Computed properties of Ru2Ir3Si10 (I4/mmm)

Ru2Ir3Si10 was built from Ru2Co3Si10 (I4/mmm; itself made from CoSi2 by substitution) by replacing Co by Ir.

The geometry is from LDA (VASP, 450 eV cutoff) under symmetry constraints. Values from the machine-learned potential PET-OMat-S follow a separate relaxation.

Computing times, on virtual CPUs of a shared server
Method | k-points | One run
LDA (VASP) | 9×9×9 | 2.3 min on 4 CPUs
SCAN (VASP) | 9×9×9 | 10 min on 12 CPUs
PET-OMat-S | n/a | under 1 s on 1 CPU
One run is the wall time to compute the 15-atom cell from scratch, at fixed geometry with those k-points, plus any analysis of its bands, orbitals and charges, which differs between methods.

The density of states is a broadened average over interpolated bands, and can be 20% or more from the value at the Fermi level itself.

data_Ru2Ir3Si10
_symmetry_space_group_name_H-M 'I4/mmm'
_symmetry_Int_Tables_number 139
_cell_length_a 3.926
_cell_length_b 3.926
_cell_length_c 29.136
_cell_angle_alpha 90
_cell_angle_beta 90
_cell_angle_gamma 90
loop_
_atom_site_label
_atom_site_fract_x
_atom_site_fract_y
_atom_site_fract_z
Si1 0 0.5 0.0502
Si2 0 0.5 0.1508
Si3 0 0.5 0.25
Ir1 0 0 0.3995
Ir2 0 0 0
Ru1 0 0 0.2004

At 0 K, PET-OMat-S finds no imaginary vibration in a supercell of 60 atoms.

Method | Formation energy (eV/atom) | Volume per atom (Å³) | Bulk modulus (GPa) | Density of states within 0.4 eV of E_F (states/eV per atom)
LDA | −0.448 | 14.97 | n/a | 0.46
PET-OMat-S | −0.419 | 15.54 | 180 | n/a

It has no band gap in LDA.